Trigonal In2CoNiSb2 from first principles

The starting structure is that of NiSi2 (Fm-3m), with Si replaced by equal parts of In and Sb and half of the Ni replaced by Co in one ordered arrangement.

How was it computed?
VASP relaxed the cell in r2SCAN, with PBE PAW potentials (Co, Ni, In_d, Sb), a 450 eV cutoff, Gaussian smearing of 0.1 eV. That geometry also served for RPA@r2SCAN (VASP). A copy was also relaxed with the machine-learned potential MACE-MPA-0 and BEEF-vdW (VASP).

Computing times, on virtual CPUs of a shared Intel Xeon server
Method | k-points | One run
r2SCAN (VASP) | 11×11×11 | not given
r2SCAN (GPAW) | 11×11×11 | 16 min on 8 CPUs
BEEF-vdW (VASP) | 11×11×11 | not given
RPA@r2SCAN (VASP) | n/a | not given
MACE-MPA-0 | n/a | under 1 s on 1 CPU
PBEsol+DMFT (w2dynamics) | 10×10×10 | not given
One run is the wall time to compute the 6-atom cell from scratch, at fixed geometry with those k-points, plus any analysis of its bands, orbitals and charges, which differs between methods. The RPA's time for a cell covers about twenty starts of its program, on the primitive cell and several k-meshes, which count as one run. DMFT's k-points and times are for primitive cells, which can have fewer atoms, and one run covers its bands and all the iterations of its loop.

The properties listed below are for a state with no moment on Co or Ni. The RPA's numerical error is about 5 meV per atom in a crystal with a clear gap and 15 in one without, or at times three times that, so it doesn't resolve smaller differences. Its formation energies count from magnetic elements whose own energies can be 0.1 to 0.2 eV per atom off. BEEF-vdW is a GGA with nonlocal correlation for dispersion forces, fitted with surface chemistry in mind. The density of states is a broadened average over interpolated bands, and can be 20% or more from the value at the Fermi level itself.

Where are the atoms?
Trigonal, R3m (No. 160, hexagonal axes), with a = 4.368 Å, c = 21.416 Å
Co 3a (0, 0, 0.9999)
Ni 3a (0, 0, 0.5000)
In 3a (0, 0, 0.1238), 3a (0, 0, 0.6262)
Sb 3a (0, 0, 0.3736), 3a (0, 0, 0.8765)

What does the calculation predict?
Formation energy (eV/atom): r2SCAN gives −0.108, RPA@r2SCAN gives −0.125, MACE-MPA-0 gives −0.110, BEEF-vdW gives −0.061
Volume per atom (Å³): r2SCAN gives 19.66, MACE-MPA-0 gives 20.33, BEEF-vdW gives 20.69
Bulk modulus (GPa): MACE-MPA-0 gives 75
Density of states at E_F (states/eV per atom): r2SCAN gives 0.30, BEEF-vdW gives 0.44

It has no band gap in r2SCAN. Dynamical mean-field theory (PBEsol+DMFT in w2dynamics; U = 7.3 eV and J = 0.88 eV on Co d; U = 8.5 eV and J = 0.93 eV on Ni d; a static U of 2 eV on Sb p) describes the paramagnet at 600 K. Such results depend on U and J, and some true Mott insulators stay metals. The paramagnet is a Fermi liquid. It has a mass enhancement of 1.2 and no large unscreened d moment.

What is known of its stability?
At 0 K, MACE-MPA-0 finds no imaginary vibration in a supercell of 24 atoms.